Relaxed structures: GaP

Films of GaP with (11-20) faces were cut to different thicknesses. Each has the bulk's composition, and bare surfaces. The in-plane lattice was held at the bulk's, and all atoms relaxed.

The (11-20) surface of GaP (P63mc), 9.7 Å film, relaxed in PBE (VASP):
20
Lattice="6.3941 0 0 0 6.7203 0 0 0 20.7601" pbc="T T F"
P 2.385 1.222 6.328
P 5.582 5.498 6.328
Ga 0.194 0.777 6.928
Ga 3.391 5.943 6.928
Ga 3.123 2.202 8.376
P 5.53 2.257 8.426
P 2.333 4.463 8.426
Ga 6.32 4.519 8.376
P 2.343 1.133 10.38
Ga 6.333 1.127 10.38
Ga 3.136 5.593 10.38
P 5.54 5.587 10.38
P 5.53 2.257 12.334
P 2.333 4.463 12.334
Ga 3.123 2.202 12.384
Ga 6.32 4.519 12.384
Ga 0.194 0.777 13.832
Ga 3.391 5.943 13.832
P 2.385 1.222 14.432
P 5.582 5.498 14.432
